Relaxed structures: In5AlP4Sb2

One point defect at a time was put into In5AlP4Sb2: Sb-on-In antisite (next to 2 P and 2 Sb); Sb-on-In antisite (next to 3 P and 1 Sb); Al-on-Sb antisite. The perfect cell has 24 atoms. Its lattice was held, and the atoms relaxed.

A neutral Sb-on-In antisite (next to 2 P and 2 Sb) in In5AlP4Sb2 (Pmm2), 24-atom cell, spin-polarized, relaxed in r2SCAN:
24
Lattice="-4.2609 0 -6.0496 4.2609 0 -6.0496 0 -12.8752 0" pbc="T T T"
In 0 -6.46 -11.988
Al -2.144 -12.804 -8.976
Al 2.144 -12.804 -8.976
In -2.136 -8.457 -8.978
In 2.136 -8.457 -8.978
In -2.138 -4.501 -8.932
In 2.138 -4.501 -8.932
P 0 -12.636 -7.892
P 0 -8.466 -7.563
P 0 -4.56 -7.503
In 0 -10.666 -6.324
Sb 0 -2.141 -6.322
In 0 -6.532 -5.914
Sb -2.093 -10.741 -4.532
Sb 2.093 -10.741 -4.532
P -2.129 -6.457 -4.497
P 2.129 -6.457 -4.497
Sb -2.149 -2.136 -4.407
Sb 2.149 -2.136 -4.407
P 0 -12.862 -1.695
P 0 -8.499 -1.47
P 0 -4.385 -1.433
In 0 -10.744 -0.192
In 0 -2.109 -0.201

A neutral Sb-on-In antisite (next to 2 P and 2 Sb) in In5AlP4Sb2 (Pmm2), 24-atom cell, spin-polarized, relaxed in PBEsol:
24
Lattice="-4.2462 0 -6.0132 4.2462 0 -6.0132 0 -12.8095 0" pbc="T T T"
In 0 -6.427 -11.918
Al -2.14 -12.746 -8.911
Al 2.14 -12.746 -8.911
In -2.129 -8.406 -8.92
In 2.129 -8.406 -8.92
In -2.136 -4.477 -8.888
In 2.136 -4.477 -8.888
P 0 -12.6 -7.814
P 0 -8.425 -7.515
P 0 -4.527 -7.48
In 0 -10.613 -6.267
Sb 0 -2.117 -6.294
In 0 -6.488 -5.885
Sb -2.095 -10.684 -4.494
Sb 2.095 -10.684 -4.494
P -2.121 -6.424 -4.478
P 2.121 -6.424 -4.478
Sb -2.147 -2.122 -4.386
Sb 2.147 -2.122 -4.386
P 0 -12.801 -1.681
P 0 -8.456 -1.461
P 0 -4.366 -1.432
In 0 -10.691 -0.196
In 0 -2.105 -0.209

A neutral Sb-on-In antisite (next to 2 P and 2 Sb) in In5AlP4Sb2 (Pmm2), 24-atom cell, spin-polarized, relaxed in r2SCAN+D3(BJ):
24
Lattice="-4.2428 0 -6.0197 4.2428 0 -6.0197 0 -12.8097 0" pbc="T T T"
In 0 -6.428 -11.924
Al -2.138 -12.741 -8.93
Al 2.138 -12.741 -8.93
In -2.129 -8.416 -8.934
In 2.129 -8.416 -8.934
In -2.13 -4.477 -8.884
In 2.13 -4.477 -8.884
P 0 -12.561 -7.87
P 0 -8.417 -7.531
P 0 -4.54 -7.466
In 0 -10.608 -6.302
Sb 0 -2.123 -6.309
In 0 -6.499 -5.882
Sb -2.078 -10.688 -4.511
Sb 2.078 -10.688 -4.511
P -2.119 -6.423 -4.475
P 2.119 -6.423 -4.475
Sb -2.128 -2.127 -4.384
Sb 2.128 -2.127 -4.384
P 0 -12.801 -1.682
P 0 -8.457 -1.459
P 0 -4.362 -1.421
In 0 -10.694 -0.185
In 0 -2.099 -0.187

A neutral Sb-on-In antisite (next to 3 P and 1 Sb) in In5AlP4Sb2 (Pmm2), 24-atom cell, spin-polarized, relaxed in r2SCAN:
24
Lattice="-4.2609 0 -6.0496 4.2609 0 -6.0496 0 -12.8752 0" pbc="T T T"
In -2.13 -8.505 -9.024
In -2.13 -4.485 -9.013
Al -2.13 -0.052 -8.961
Al 2.13 -12.813 -8.849
Sb 2.13 -8.206 -8.841
P -0.031 -0.027 -7.708
P 0.029 -4.388 -7.604
P -0.135 -8.601 -7.445
In -0.004 -2.178 -6.268
In -0.067 -10.81 -6.179
In 0.014 -6.439 -6.039
In 4.247 -6.439 -6.039
P -2.13 -6.255 -4.709
Sb 2.13 -10.834 -4.503
P 2.13 -6.49 -4.548
Sb 2.13 -2.157 -4.504
Sb -2.13 -1.964 -4.507
Sb -2.13 -10.65 -4.299
In -2.13 -4.333 -3.044
P 0.031 -0.027 -1.658
P -0.029 -4.388 -1.554
P 0.135 -8.601 -1.396
In 0.004 -2.178 -0.219
In 0.067 -10.81 -0.129

A neutral Sb-on-In antisite (next to 3 P and 1 Sb) in In5AlP4Sb2 (Pmm2), 24-atom cell, spin-polarized, relaxed in PBEsol:
24
Lattice="-4.2462 0 -6.0132 4.2462 0 -6.0132 0 -12.8095 0" pbc="T T T"
In -0.01 -6.384 -11.969
In -2.123 -8.422 -8.973
Sb 2.123 -8.301 -8.863
In -2.123 -4.43 -8.941
In 2.123 -4.343 -8.949
Al -2.123 -0.032 -8.911
Al 2.123 -12.806 -8.831
P -0.019 -0.021 -7.691
P 0.004 -4.354 -7.513
P -0.126 -8.493 -7.409
In -0.02 -10.738 -6.203
In -0.003 -2.135 -6.228
In 0.01 -6.384 -5.956
P -2.123 -6.282 -4.565
Sb 2.123 -10.742 -4.473
P 2.123 -6.418 -4.504
Sb 2.123 -2.126 -4.476
Sb -2.123 -2.034 -4.469
Sb -2.123 -10.72 -4.402
P 0.019 -0.021 -1.677
P -0.004 -4.354 -1.5
P 0.126 -8.493 -1.396
In 0.02 -10.738 -0.19
In 0.003 -2.135 -0.215

A neutral Sb-on-In antisite (next to 3 P and 1 Sb) in In5AlP4Sb2 (Pmm2), 24-atom cell, spin-polarized, relaxed in r2SCAN+D3(BJ):
24
Lattice="-4.2428 0 -6.0197 4.2428 0 -6.0197 0 -12.8097 0" pbc="T T T"
In -2.121 -8.476 -8.991
In -2.121 -4.476 -8.972
Al -2.121 -0.061 -8.914
Al 2.121 -12.723 -8.787
Sb 2.121 -8.109 -8.765
P -0.036 -0.028 -7.664
P 0.032 -4.372 -7.576
P -0.136 -8.574 -7.414
In -0.005 -2.176 -6.24
In -4.158 -10.761 -6.135
In -0.085 -10.761 -6.135
In 0.016 -6.417 -6.021
In 4.227 -6.417 -6.021
P -2.121 -6.213 -4.707
Sb 2.121 -10.796 -4.489
P 2.121 -6.469 -4.536
Sb 2.121 -2.156 -4.483
Sb -2.121 -1.925 -4.484
Sb -2.121 -10.547 -4.239
In -2.121 -4.298 -3.045
P -0.032 -4.372 -1.556
P 0.036 -0.028 -1.644
P 0.136 -8.574 -1.395
In 0.005 -2.176 -0.22

A neutral Al-on-Sb antisite in In5AlP4Sb2 (Pmm2), 24-atom cell, relaxed in r2SCAN:
24
Lattice="-4.2609 0 -6.0496 4.2609 0 -6.0496 0 -12.8752 0" pbc="T T T"
In 0.012 -6.427 -12.012
In -2.13 -8.433 -9.005
In 2.13 -8.428 -8.972
In -2.13 -4.42 -9.005
In 2.13 -4.327 -8.968
Al -2.13 -0.022 -8.994
Al 2.13 -0.081 -8.855
P -0.027 -0.001 -7.744
P -0.012 -8.5 -7.526
P -0.011 -4.382 -7.536
In -0.021 -10.754 -6.275
In -4.08 -2.141 -6.242
In -0.181 -2.141 -6.242
In -0.012 -6.427 -5.962
Sb 2.13 -2.115 -4.567
Sb 2.13 -10.765 -4.506
P -2.13 -6.403 -4.486
P 2.13 -6.435 -4.53
Sb -2.13 -10.84 -4.446
Al -2.13 -2.072 -4.434
P 0.027 -0.001 -1.694
P 0.012 -8.5 -1.477
P 0.011 -4.382 -1.487
In 0.021 -10.754 -0.225

A neutral Al-on-Sb antisite in In5AlP4Sb2 (Pmm2), 24-atom cell, relaxed in PBEsol:
24
Lattice="-4.2462 0 -6.0132 4.2462 0 -6.0132 0 -12.8095 0" pbc="T T T"
In 0.015 -6.393 -11.939
In -2.123 -8.386 -8.953
In -2.123 -4.395 -8.955
In 2.123 -8.384 -8.916
In 2.123 -4.313 -8.907
Al -2.123 -0.03 -8.942
Al 2.123 -0.089 -8.787
P -0.031 0 -7.694
P -0.014 -8.453 -7.483
P -0.013 -4.358 -7.494
In -0.028 -10.695 -6.241
In -4.056 -2.129 -6.205
In -0.191 -2.129 -6.205
In -0.015 -6.393 -5.925
Sb 2.123 -2.109 -4.558
Sb 2.123 -10.708 -4.481
P -2.123 -6.369 -4.458
P 2.123 -6.4 -4.51
Sb -2.123 -10.788 -4.408
Al -2.123 -2.07 -4.397
P 0.031 0 -1.681
P 0.014 -8.453 -1.469
P 0.013 -4.358 -1.481
In 0.028 -10.695 -0.228

A neutral Al-on-Sb antisite in In5AlP4Sb2 (Pmm2), 24-atom cell, relaxed in r2SCAN+D3(BJ):
24
Lattice="-4.2428 0 -6.0197 4.2428 0 -6.0197 0 -12.8097 0" pbc="T T T"
In 0.014 -6.394 -11.952
In -2.121 -8.389 -8.961
In -2.121 -4.396 -8.964
Al -2.121 -0.024 -8.951
In 2.121 -8.386 -8.926
In 2.121 -4.301 -8.923
Al 2.121 -0.084 -8.803
P -0.029 -0.002 -7.706
P -0.013 -8.456 -7.489
P -0.012 -4.36 -7.501
In -0.024 -10.7 -6.244
In -4.057 -2.13 -6.211
In -0.185 -2.13 -6.211
In -0.014 -6.394 -5.932
Sb 2.121 -2.104 -4.552
Sb 2.121 -10.711 -4.485
P -2.121 -6.368 -4.463
P 2.121 -6.402 -4.512
Sb -2.121 -10.789 -4.418
Al -2.121 -2.059 -4.408
P 0.029 -0.002 -1.686
P 0.013 -8.456 -1.469
P 0.012 -4.36 -1.481
In 0.024 -10.7 -0.224
